Hexagonal HfZr3AlN3 from first principles

HfZr3AlN3 was built from HfTi3AlN3 (P-6m2; itself made from Ti4AlN3 by substitution) by replacing Ti by Zr.

How was it computed?
The geometry is from r2SCAN (VASP, 520 eV cutoff) under symmetry constraints. Values from the machine-learned potential PET-OMAD-S follow a separate relaxation.

Computing times, on virtual CPUs of a shared server
Method | k-points | One run
r2SCAN (VASP) | 13×13×2 | not given
r2SCAN (GPAW) | 13×13×2 | 23 min on 8 CPUs
LAK (VASP) | 13×13×2 | not given
PET-OMAD-S | n/a | under 1 s on 1 CPU
One run is the wall time to compute the 16-atom cell from scratch, at fixed geometry with those k-points, plus any analysis of its bands, orbitals and charges, which differs between methods.

The density of states is a broadened average over interpolated bands, and can be 20% or more from the value at the Fermi level itself.

Where are the atoms?
data_HfZr3AlN3
_symmetry_space_group_name_H-M 'P-6m2'
_symmetry_Int_Tables_number 187
_cell_length_a 3.223
_cell_length_b 3.223
_cell_length_c 25.003
_cell_angle_alpha 90
_cell_angle_beta 90
_cell_angle_gamma 120
loop_
_atom_site_label
_atom_site_fract_x
_atom_site_fract_y
_atom_site_fract_z
N1 0.6667 0.3333 0.1452
N2 0.3333 0.6667 0.3527
N3 0 0 0.2525
Al1 0.6667 0.3333 0.5
Al2 0.3333 0.6667 0
Zr1 0.3333 0.6667 0.196
Zr2 0 0 0.4075
Zr3 0 0 0.0932
Hf1 0.6667 0.3333 0.305

What does the calculation predict?
Property | r2SCAN | PET-OMAD-S
Formation energy (eV/atom) | −1.634 | −1.608
Volume per atom (Å³) | 14.06 | 13.81
Bulk modulus (GPa) | n/a | 175
Density of states within 0.4 eV of E_F (states/eV per atom) | 0.25 | n/a

It has no band gap in r2SCAN, and the states at the Fermi level are mainly Zr d.

What is known of its stability?
At 0 K, PET-OMAD-S finds no imaginary vibration in a supercell of 64 atoms.